CaLaRhNi (Amm2)

CaLaRhNi was derived from CaLaIrNi (Amm2) by replacing Ir by Rh.

r2SCAN: meta-GGA DFT (our DFT code), gave the structure
PBEsol: plane-wave DFT (VASP), relaxed for itself
PET-OMat-S: machine-learned potential, relaxed for itself
LDA: plane-wave DFT (our DFT code), relaxed for itself

Computing times, on virtual CPUs of a shared Intel Xeon server
Method | k-points | One run
r2SCAN (our DFT code) | 10×11×11 | 3.6 min on 1 CPU
r2SCAN (VASP) | 10×11×11 | not given
PBEsol (VASP) | 10×11×11 | not given
LDA (our DFT code) | 10×11×11 | 73 s on 1 CPU
r2SCAN+rVV10 (our DFT code) | 10×11×11 | 3.3 min on 2 CPUs
HISS (our DFT code) | 6×6×6 | 1.9 min on 2 CPUs
HSE06 (our DFT code) | 10×10×10 | 1.7 min on 8 CPUs
PET-OMat-S | n/a | under 1 s on 1 CPU
One run is the wall time to compute the 4-atom cell from scratch, at fixed geometry with those k-points, plus any analysis of its bands, orbitals and charges, which differs between methods.

The properties listed below are for a state with no moment on Ni.

data_CaLaRhNi
_symmetry_space_group_name_H-M 'Amm2'
_symmetry_Int_Tables_number 38
_cell_length_a 4.127
_cell_length_b 4.072
_cell_length_c 10.787
_cell_angle_alpha 90
_cell_angle_beta 90
_cell_angle_gamma 90
loop_
_atom_site_label
_atom_site_fract_x
_atom_site_fract_y
_atom_site_fract_z
Ca1 0 0 0.0008
Ni1 0.5 0 0.5787
La1 0.5 0 0.2824
Rh1 0 0 0.7091

Property | Method and value
Formation energy (eV/atom) | r2SCAN gives −0.402, PBEsol gives −0.371, PET-OMat-S gives −0.409, LDA gives −0.396
Volume per atom (Å³) | r2SCAN gives 22.66, PBEsol gives 21.75, PET-OMat-S gives 22.88, LDA gives 20.85
Bulk modulus (GPa) | PET-OMat-S gives 51

It has no band gap in r2SCAN. It has none in HSE06 either.

At 0 K, PET-OMat-S finds no imaginary vibration in a supercell of 64 atoms.